Crystal record: Ir4N (Pm-3m)

This crystal was built from Co4N (Pm-3m) by replacing Co by Ir.

How was it computed?
Structure relaxed by r2SCAN in our DFT code. Also run on that structure: r2SCAN+SOC (VASP). Relaxed separately: PBEsol (our DFT code).

Computing times, on virtual CPUs of a shared AMD EPYC server
Method | k-points | One run
r2SCAN (our DFT code) | 10×10×10 | 20 s on 1 CPU
r2SCAN (VASP) | 10×10×10 | not given
PBEsol (our DFT code) | 10×10×10 | 17 s on 1 CPU
r2SCAN+SOC (VASP) | 10×10×10 | not given
LAK (VASP) | 10×10×10 | not given
mBEEF (VASP) | 10×10×10 | not given
RPA@PBEsol (VASP) | n/a | not given
One run is the wall time to compute the 5-atom cell from scratch, at fixed geometry with those k-points, plus any analysis of its bands, orbitals and charges, which differs between methods. The RPA's time for a cell covers about twenty starts of its program, on the primitive cell and several k-meshes, which count as one run.

A machine-learned potential finds that this structure, once disturbed, distorts and gains at least 214 meV per atom. The density of states is a broadened average over interpolated bands, and can be 20% or more from the value at the Fermi level itself.

Where are the atoms?
data_Ir4N
_symmetry_space_group_name_H-M 'Pm-3m'
_symmetry_Int_Tables_number 221
_cell_length_a 4.041
_cell_length_b 4.041
_cell_length_c 4.041
_cell_angle_alpha 90
_cell_angle_beta 90
_cell_angle_gamma 90
loop_
_atom_site_label
_atom_site_fract_x
_atom_site_fract_y
_atom_site_fract_z
N1 0.5 0.5 0.5
Ir1 0 0 0
Ir2 0 0.5 0.5

What does the calculation predict?
Formation energy (eV/atom): r2SCAN gives 0.842, PBEsol gives 0.778
Volume per atom (Å³): r2SCAN gives 13.20, PBEsol gives 13.01
Bulk modulus (GPa): PBEsol gives 338
Density of states at E_F (states/eV per atom): r2SCAN gives 1.37, PBEsol gives 1.39, r2SCAN+SOC gives 1.25
Shear modulus (GPa): PBEsol gives 76
Debye temperature from elasticity (K): PBEsol gives 279

It has no band gap in r2SCAN, and the states at the Fermi level are mainly Ir d. The hybrid HSE06 in our DFT code has no result, as its electronic state failed the program's own checks. The hybrid HSE06 in the program VASP has no result, as it failed a test of convergence.

What is known of its stability?
At 0 K, r2SCAN finds it unstable, with imaginary vibration at the zone centre (down to 425i cm⁻¹). In r2SCAN it is unstable against its elements. The RPA's numerical error is about 5 meV per atom in a crystal with a clear gap and 15 in one without (40 in a magnetic metal), or at times three times that, so it doesn't resolve smaller differences. In RPA@PBEsol (VASP), at the r2SCAN geometry and so with some strain energy, this crystal's formation energy from the elements is 0.892 eV/atom.